CsRb3Au2Bi2 (Pm)

CsRb3Au2Bi2 was modelled from CsK3Au2As2 (Pm) by replacing As by Bi, then replacing K by Rb.

Method
The geometry is from r2SCAN (our DFT code, 500 eV cutoff) under symmetry constraints. Single-point runs followed with the hybrid HSE06 (our DFT code). Values from PBEsol (our DFT code) and the machine-learned potential MACE-MPA-0+D3(BJ) follow a separate relaxation.

Computing times, on virtual CPUs of a shared AMD EPYC server
Method | k-points | One run
r2SCAN (our DFT code) | 4×4×4 | 1.7 min on 1 CPU
PBEsol (our DFT code) | 4×4×4 | 61 s on 1 CPU
r2SCAN+D3(BJ)-ATM (our DFT code) | 4×4×4 | 56 s on 1 CPU
mBEEF (VASP) | 4×4×4 | not given
HSE06 (our DFT code) | 3×2×2 | 68 s on 1 CPU
HSEsol (VASP) | 3×2×2 | not given
MACE-MPA-0+D3(BJ) | n/a | under 1 s on 1 CPU
One run is the wall time to compute the 8-atom cell from scratch, at fixed geometry with those k-points, plus any analysis of its bands, orbitals and charges, which differs between methods.

Spin-orbit coupling is left out of the properties listed below, though the crystal holds Bi.

Properties
Property | Method and value
Band gap (eV) | r2SCAN gives 1.07, HSE06 gives 1.26, PBEsol gives 0.81
Formation energy (eV/atom) | r2SCAN gives −0.527, PBEsol gives −0.391, MACE-MPA-0+D3(BJ) gives −0.382
Volume per atom (Å³) | r2SCAN gives 41.04, PBEsol gives 39.30, MACE-MPA-0+D3(BJ) gives 39.12
Bulk modulus (GPa) | PBEsol gives 14, MACE-MPA-0+D3(BJ) gives 17
Harmonic-mean electron mass (m_e) | r2SCAN gives 0.241, PBEsol gives 0.217
Shear modulus (GPa) | PBEsol gives 5, MACE-MPA-0+D3(BJ) gives 6

In r2SCAN the gap is direct; the valence edge is mainly Bi p.

Stability
At 0 K, r2SCAN finds a vibration that is very soft or unstable, though PBEsol finds no imaginary vibration at the zone centre.

Structure
Monoclinic, Pm (No. 6), with a = 6.677 Å, b = 7.234 Å, c = 7.254 Å, β = 110.4°
Rb 1a (0.638, 0, 0.282), 1b (0.978, 1/2, 0.693), 1b (0.317, 1/2, 0.368)
Bi 1a (0.239, 0, 0.550), 1b (0.717, 1/2, 0.096)
Cs 1a (0.981, 0, 0.961)
Au 2c (0.471, 0.251, 0.826)